Computed properties of PdSiS4 (C2/m)

This crystal was modelled from PdSnSe4 (P-1) by replacing Se by S, then replacing Sn by Si.

Our DFT code relaxed the cell in r2SCAN+D3(BJ), with our DFT code's soft PAW datasets, plane waves to 500 eV, Gaussian smearing of 0.1 eV. That geometry also served for the hybrid HSE06+D3(BJ) (VASP). A copy was also relaxed with rVV10 (our DFT code).

Computing times, on virtual CPUs of a shared AMD EPYC server
Method | k-points | One run
r2SCAN+D3(BJ) (our DFT code) | 10×10×6 | 74 s on 1 CPU
rVV10 (our DFT code) | 10×10×6 | 50 s on 1 CPU
r2SCAN+rVV10 (our DFT code) | 10×10×6 | 64 s on 1 CPU
TASK (VASP) | 10×10×6 | not given
HSE06+D3(BJ) (VASP) | 5×5×3 | not given
RPA@r2SCAN (VASP) | n/a | not given
PBEsol+DMFT (w2dynamics) | 10×6×10 | not given
One run is the wall time to compute the 6-atom cell from scratch, at fixed geometry with those k-points, plus any analysis of its bands, orbitals and charges, which differs between methods. The RPA's time for a cell covers about twenty starts of its program, on the primitive cell and several k-meshes, which count as one run. DMFT's k-points and times are for primitive cells, which can have fewer atoms, and one run covers its bands and all the iterations of its loop.

The formation energy's elemental references include the S8 molecule.

Property | r2SCAN+D3(BJ) | HSE06+D3(BJ) | rVV10
Band gap (eV) | 0.70 | 1.22 | 0.44
Formation energy (eV/atom) | −0.580 | n/a | −0.502
Volume per atom (Å³) | 18.46 | n/a | 19.09
Bulk modulus (GPa) | n/a | n/a | 48
Harmonic-mean hole mass (m_e) | 0.91 | n/a | 0.89
Shear modulus (GPa) | n/a | n/a | 27

In r2SCAN+D3(BJ) the gap is indirect; the valence edge is mainly S p; the conduction edge is mainly S p and Pd d. Dynamical mean-field theory (PBEsol+DMFT in w2dynamics; U = 5.1 eV and J = 0.7 eV on Pd d; a static U of 3 eV on S p) describes the paramagnet at 600 K. Such results depend on U and J, and a gap is typically 0.6 eV off. The paramagnet is an insulator, whose states are 3% Pd d just below the gap and 28% just above. It has a gap of about 0.8 eV and no large unscreened d moment.

At 0 K, r2SCAN+D3(BJ) finds no imaginary vibration at the zone centre. The RPA's numerical error is about 5 meV per atom in a crystal with a clear gap and 15 in one without, or at times three times that, so it doesn't resolve smaller differences. In RPA@r2SCAN (VASP), at the r2SCAN+D3(BJ) geometry, this crystal's formation energy from the elements is −0.572 eV/atom.

Monoclinic, C2/m (No. 12), with a = 11.415 Å, b = 3.360 Å, c = 5.863 Å, β = 100.0°
S 4i (0.1157, 0, 0.378), 4i (0.3856, 0, 0.142)
Pd 2a (0, 0, 0)
Si 2d (0, 1/2, 1/2)

Si has 6 S at 2.27 to 2.32 Å; Pd has 6 S at 2.37 to 2.38 Å.